Crystal record: ZrPdGe2 (P4/nmm)

ZrPdGe2 was derived from ZrCoGe2 (P4/nmm) by replacing Co by Pd.

Method
We optimised the atoms and lattice with plane-wave r2SCAN in VASP, keeping the symmetry. For comparison we relaxed it with PBEsol (VASP) and the machine-learned potential MACE-MPA-0.

Computing times, on virtual CPUs of a shared Intel Xeon server
Method | k-points | One run
r2SCAN (VASP) | 11×11×5 | not given
PBEsol (VASP) | 11×11×5 | not given
MACE-MPA-0 | n/a | under 1 s on 1 CPU
PBEsol+DMFT (w2dynamics) | 10×10×4 | 5.8 min on 8 CPUs
One run is the wall time to compute the 8-atom cell from scratch, at fixed geometry with those k-points, plus any analysis of its bands, orbitals and charges, which differs between methods. DMFT's k-points and times are for primitive cells, which can have fewer atoms, and one run covers its bands and all the iterations of its loop.

Optical values are for the mean permittivity over polarisations, from direct transitions, broadened by 0.1 eV or more, and lack excitons, local fields and phonons. They have a k-mesh of their own (16×16×8), which can leave them a few per cent off. Free electrons have Gaussian fillings of 0.2 eV here, and an assumed damping of 0.1 eV. In tests on known metals, the reflectance of orange or red light was typically 5 points off, but up to 30 in coloured ones such as copper and gold. In tests on known crystals, the index and extinction at 193 nm were typically 0.1 off, and at times 0.6.

Properties
Property | Method and value
Formation energy (eV/atom) | r2SCAN gives −0.620, PBEsol gives −0.686, MACE-MPA-0 gives −0.633
Volume per atom (Å³) | r2SCAN gives 17.35, PBEsol gives 16.89, MACE-MPA-0 gives 17.56
Reflectance at 589 nm (%) | r2SCAN gives 61.1, PBEsol gives 62.7
Refractive index at 589 nm | r2SCAN gives 2.99, PBEsol gives 2.97
Extinction coefficient at 193 nm | r2SCAN gives 2.09, PBEsol gives 2.18
Bulk modulus (GPa) | MACE-MPA-0 gives 124

It has no band gap in r2SCAN, and the states at the Fermi level are mainly Pd d, Zr d and Ge p. Dynamical mean-field theory (PBEsol+DMFT in w2dynamics; U = 5.1 eV and J = 0.7 eV on Pd d) describes the paramagnet at 600 K. Such results depend on U and J. The paramagnet is a Fermi liquid. It has a mass enhancement of 1.0 and no large unscreened d moment.

Stability
At 0 K, MACE-MPA-0 finds no imaginary vibration in a supercell of 32 atoms.

Structure
The crystal is tetragonal (P4/nmm). Its primitive cell in JSON:
{"lattice_angstrom": [[3.8834, 0.0, 0.0], [0.0, 3.8834, 0.0], [0.0, 0.0, 9.2013]], "species": ["Pd", "Pd", "Ge", "Ge", "Ge", "Ge", "Zr", "Zr"], "fractional": [[0.0, 0.0, 0.0], [0.5, 0.5, 0.0], [0.0, 0.0, 0.5], [0.5, 0.5, 0.5], [0.5, 0.0, 0.8161], [0.0, 0.5, 0.184], [0.5, 0.0, 0.2653], [0.0, 0.5, 0.7347]]}